Relaxed structures: HfZrNi2Ge4

Superlattices of HfZrNi2Ge4 and HfZrNi2Si4 were built with (100) interfaces. Each has n planes of Ge and then n of Si, and n was varied. Each stands free: its atoms and lattice relaxed, so the two kinds of layer share one in-plane lattice. The two pure crystals are given unstrained, in the same structure.

HfZrNi2Ge4 (P4mm), relaxed in PBEsol:
{"group": "P4mm", "cell": {"a": 3.781, "c": 8.746}, "sites": [["Ge", "1a", 0, 0, 0.5848], ["Ge", "1b", 0.5, 0.5, 0.9126], ["Ge", "2c", 0, 0.5, 0.2447], ["Hf", "1a", 0, 0, 0.9992], ["Ni", "2c", 0, 0.5, 0.7494], ["Zr", "1b", 0.5, 0.5, 0.4921]]}

HfZrNi2Ge4 (P4mm), relaxed in r2SCAN+rVV10:
{"group": "P4mm", "cell": {"a": 3.783, "c": 8.836}, "sites": [["Ge", "1a", 0, 0, 0.589], ["Ge", "1b", 0.5, 0.5, 0.9093], ["Ge", "2c", 0, 0.5, 0.2441], ["Hf", "1a", 0, 0, 0.0006], ["Ni", "2c", 0, 0.5, 0.7498], ["Zr", "1b", 0.5, 0.5, 0.4904]]}

HfZrNi2Ge4 (P4mm), relaxed in HSE12:
{"group": "P4mm", "cell": {"a": 3.835, "c": 8.657}, "sites": [["Ge", "1a", 0, 0, 0.5912], ["Ge", "1b", 0.5, 0.5, 0.9047], ["Ge", "2c", 0, 0.5, 0.2453], ["Hf", "1a", 0, 0, 0.9957], ["Ni", "2c", 0, 0.5, 0.7493], ["Zr", "1b", 0.5, 0.5, 0.4962]]}

HfZrNi2Ge4 (P4mm), relaxed in HSE06:
{"group": "P4mm", "cell": {"a": 3.835, "c": 8.687}, "sites": [["Ge", "1a", 0, 0, 0.5901], ["Ge", "1b", 0.5, 0.5, 0.9061], ["Ge", "2c", 0, 0.5, 0.2452], ["Hf", "1a", 0, 0, 0.9965], ["Ni", "2c", 0, 0.5, 0.7493], ["Zr", "1b", 0.5, 0.5, 0.4954]]}

HfZrNi2Si2Ge2 (Pmm2), 1 + 1 superlattice, relaxed in PBEsol:
{"group": "Pmm2", "cell": {"a": 3.72, "b": 3.721, "c": 8.758}, "sites": [["Ge", "1c", 0.5, 0, 0.7541], ["Ge", "1d", 0.5, 0.5, 0.0873], ["Hf", "1a", 0, 0, 0.9964], ["Ni", "1b", 0, 0.5, 0.2558], ["Ni", "1c", 0.5, 0, 0.2558], ["Si", "1a", 0, 0, 0.4082], ["Si", "1b", 0, 0.5, 0.7547], ["Zr", "1d", 0.5, 0.5, 0.5106]]}

HfZrNi2Si2Ge2 (Pmm2), 1 + 1 superlattice, relaxed in r2SCAN+rVV10:
{"group": "Pmm2", "cell": {"a": 3.724, "b": 3.724, "c": 8.85}, "sites": [["Ge", "1c", 0.5, 0, 0.7548], ["Ge", "1d", 0.5, 0.5, 0.0905], ["Hf", "1a", 0, 0, 0.9953], ["Ni", "1b", 0, 0.5, 0.2556], ["Ni", "1c", 0.5, 0, 0.2556], ["Si", "1a", 0, 0, 0.4037], ["Si", "1b", 0, 0.5, 0.7555], ["Zr", "1d", 0.5, 0.5, 0.512]]}

HfZrNi2Si2Ge2 (Pmm2), 1 + 1 superlattice, relaxed in HSE12:
{"group": "Pmm2", "cell": {"a": 3.743, "b": 3.744, "c": 8.778}, "sites": [["Ge", "1c", 0.5, 0, 0.7537], ["Ge", "1d", 0.5, 0.5, 0.0934], ["Hf", "1a", 0, 0, 0.997], ["Ni", "1b", 0, 0.5, 0.2565], ["Ni", "1c", 0.5, 0, 0.2565], ["Si", "1a", 0, 0, 0.4019], ["Si", "1b", 0, 0.5, 0.7542], ["Zr", "1d", 0.5, 0.5, 0.5098]]}

HfZrNi2Si2Ge2 (Pmm2), 1 + 1 superlattice, relaxed in HSE06:
{"group": "Pmm2", "cell": {"a": 3.744, "b": 3.745, "c": 8.804}, "sites": [["Ge", "1c", 0.5, 0, 0.7537], ["Ge", "1d", 0.5, 0.5, 0.0923], ["Hf", "1a", 0, 0, 0.9963], ["Ni", "1b", 0, 0.5, 0.2565], ["Ni", "1c", 0.5, 0, 0.2565], ["Si", "1a", 0, 0, 0.4031], ["Si", "1b", 0, 0.5, 0.7542], ["Zr", "1d", 0.5, 0.5, 0.5103]]}

HfZrNi2Si2Ge2 (Pm), 2 + 2 superlattice, relaxed in PBEsol:
{"group": "Pm", "cell": {"a": 7.449, "b": 3.716, "c": 8.754, "beta": 90.01}, "sites": [["Ge", "1a", 0.2428, 0, 0.2446], ["Ge", "1a", 0.5, 0, 0.5815], ["Ge", "1b", 0.2498, 0.5, 0.9164], ["Ge", "1b", 0.507, 0.5, 0.2448], ["Hf", "1a", 0.506, 0, 0.0026], ["Hf", "1a", 0.9943, 0, 0.0028], ["Ni", "1a", 0.2481, 0, 0.7475], ["Ni", "1a", 0.7519, 0, 0.7506], ["Ni", "1b", 0.5019, 0.5, 0.7513], ["Ni", "1b", 0.9982, 0.5, 0.7477], ["Si", "1a", 0, 0, 0.5941], ["Si", "1a", 0.7575, 0, 0.2448], ["Si", "1b", 0.7503, 0.5, 0.9036], ["Si", "1b", 0.9924, 0.5, 0.244], ["Zr", "1b", 0.2446, 0.5, 0.4889], ["Zr", "1b", 0.7552, 0.5, 0.4888]]}

HfZrNi2Si2Ge2 (Pm), 2 + 2 superlattice, relaxed in r2SCAN+rVV10:
{"group": "Pm", "cell": {"a": 7.455, "b": 3.72, "c": 8.843, "beta": 90.01}, "sites": [["Ge", "1a", 0.2429, 0, 0.2439], ["Ge", "1a", 0.5, 0, 0.586], ["Ge", "1b", 0.2497, 0.5, 0.9129], ["Ge", "1b", 0.507, 0.5, 0.2442], ["Hf", "1a", 0.506, 0, 0.0035], ["Hf", "1a", 0.9943, 0, 0.0037], ["Ni", "1a", 0.2479, 0, 0.7478], ["Ni", "1a", 0.7521, 0, 0.7512], ["Ni", "1b", 0.5022, 0.5, 0.752], ["Ni", "1b", 0.9979, 0.5, 0.7478], ["Si", "1a", 0.7574, 0, 0.2441], ["Si", "1a", 0, 0, 0.5983], ["Si", "1b", 0.7504, 0.5, 0.9004], ["Si", "1b", 0.9924, 0.5, 0.2434], ["Zr", "1b", 0.2447, 0.5, 0.4874], ["Zr", "1b", 0.7551, 0.5, 0.4874]]}

HfZrNi2Si2Ge2 (Pm), 2 + 2 superlattice, relaxed in HSE12:
{"group": "Pm", "cell": {"a": 7.509, "b": 3.745, "c": 8.748, "beta": 90.0}, "sites": [["Ge", "1a", 0.243, 0, 0.2448], ["Ge", "1a", 0.5001, 0, 0.5875], ["Ge", "1b", 0.2495, 0.5, 0.9093], ["Ge", "1b", 0.5069, 0.5, 0.2456], ["Hf", "1a", 0.5057, 0, 0.0014], ["Hf", "1a", 0.9947, 0, 0.002], ["Ni", "1a", 0.2465, 0, 0.7466], ["Ni", "1a", 0.7534, 0, 0.7512], ["Ni", "1b", 0.5033, 0.5, 0.7522], ["Ni", "1b", 0.9969, 0.5, 0.7464], ["Si", "1a", 0.7574, 0, 0.2454], ["Si", "1a", 0.9998, 0, 0.5997], ["Si", "1b", 0.7507, 0.5, 0.8964], ["Si", "1b", 0.9924, 0.5, 0.2449], ["Zr", "1b", 0.2451, 0.5, 0.4904], ["Zr", "1b", 0.7546, 0.5, 0.4902]]}

HfZrNi2Si2Ge2 (Pm), 2 + 2 superlattice, relaxed in HSE06:
{"group": "Pm", "cell": {"a": 7.503, "b": 3.744, "c": 8.783, "beta": 90.0}, "sites": [["Ge", "1a", 0.243, 0, 0.2449], ["Ge", "1a", 0.4999, 0, 0.5859], ["Ge", "1b", 0.2497, 0.5, 0.9111], ["Ge", "1b", 0.5069, 0.5, 0.2454], ["Hf", "1a", 0.5061, 0, 0.0023], ["Hf", "1a", 0.9943, 0, 0.0026], ["Ni", "1a", 0.2469, 0, 0.747], ["Ni", "1a", 0.7531, 0, 0.751], ["Ni", "1b", 0.5029, 0.5, 0.7517], ["Ni", "1b", 0.9971, 0.5, 0.7467], ["Si", "1a", 0.0001, 0, 0.5985], ["Si", "1a", 0.7575, 0, 0.2456], ["Si", "1b", 0.7504, 0.5, 0.8978], ["Si", "1b", 0.9924, 0.5, 0.2446], ["Zr", "1b", 0.2447, 0.5, 0.4895], ["Zr", "1b", 0.755, 0.5, 0.4895]]}

HfZrNi2Si4 (P4mm), relaxed in PBEsol:
{"group": "P4mm", "cell": {"a": 3.665, "c": 8.737}, "sites": [["Hf", "1a", 0, 0, 0.0054], ["Ni", "2c", 0, 0.5, 0.7493], ["Si", "1a", 0, 0, 0.5913], ["Si", "1b", 0.5, 0.5, 0.9071], ["Si", "2c", 0, 0.5, 0.2442], ["Zr", "1b", 0.5, 0.5, 0.4862]]}

HfZrNi2Si4 (P4mm), relaxed in r2SCAN+rVV10:
{"group": "P4mm", "cell": {"a": 3.669, "c": 8.832}, "sites": [["Hf", "1a", 0, 0, 0.0061], ["Ni", "2c", 0, 0.5, 0.7498], ["Si", "1a", 0, 0, 0.5959], ["Si", "1b", 0.5, 0.5, 0.9036], ["Si", "2c", 0, 0.5, 0.2435], ["Zr", "1b", 0.5, 0.5, 0.4849]]}

HfZrNi2Si4 (P4mm), relaxed in HSE12:
{"group": "P4mm", "cell": {"a": 3.678, "c": 8.794}, "sites": [["Hf", "1a", 0, 0, 0.0059], ["Ni", "2c", 0, 0.5, 0.749], ["Si", "1a", 0, 0, 0.5971], ["Si", "1b", 0.5, 0.5, 0.8997], ["Si", "2c", 0, 0.5, 0.245], ["Zr", "1b", 0.5, 0.5, 0.4863]]}

HfZrNi2Si4 (P4mm), relaxed in HSE06:
{"group": "P4mm", "cell": {"a": 3.682, "c": 8.806}, "sites": [["Hf", "1a", 0, 0, 0.006], ["Ni", "2c", 0, 0.5, 0.749], ["Si", "1a", 0, 0, 0.5963], ["Si", "1b", 0.5, 0.5, 0.9007], ["Si", "2c", 0, 0.5, 0.2449], ["Zr", "1b", 0.5, 0.5, 0.4861]]}
